Relaxed structures: Pt

Films of Pt with (111) faces were cut to different thicknesses. Each has the bulk's composition, and bare surfaces. The in-plane lattice was held at the bulk's, and all atoms relaxed.

The (111) surface of Pt (Fm-3m), 6.9 Å film, relaxed in PBE (Quantum ESPRESSO):
3
Lattice="2.8053 0 0 -1.4026 2.4294 0 0 0 17.5808" pbc="T T F"
Pt 1.403 0.81 6.481
Pt 0 1.62 8.79
Pt 0 0 11.1

The (111) surface of Pt (Fm-3m), 11.5 Å film, relaxed in PBE (Quantum ESPRESSO):
5
Lattice="2.8053 0 0 -1.4026 2.4294 0 0 0 22.1616" pbc="T T F"
Pt 1.403 0.81 6.503
Pt 0 1.62 8.813
Pt 0 0 11.081
Pt 1.403 0.81 13.348
Pt 0 1.62 15.659

The (111) surface of Pt (Fm-3m), 16.0 Å film, relaxed in PBE (Quantum ESPRESSO):
7
Lattice="2.8053 0 0 -1.4026 2.4294 0 0 0 26.7424" pbc="T T F"
Pt 1.403 0.81 6.504
Pt 0 1.62 8.814
Pt 0 0 11.092
Pt 1.403 0.81 13.371
Pt 0 1.62 15.65
Pt 0 0 17.929
Pt 1.403 0.81 20.238

The (111) surface of Pt (Fm-3m), 20.6 Å film, relaxed in PBE (Quantum ESPRESSO):
9
Lattice="2.8053 0 0 -1.4026 2.4294 0 0 0 31.3232" pbc="T T F"
Pt 1.403 0.81 6.503
Pt 0 1.62 8.815
Pt 0 0 11.094
Pt 1.403 0.81 13.373
Pt 0 1.62 15.662
Pt 0 0 17.951
Pt 1.403 0.81 20.229
Pt 0 1.62 22.508
Pt 0 0 24.82
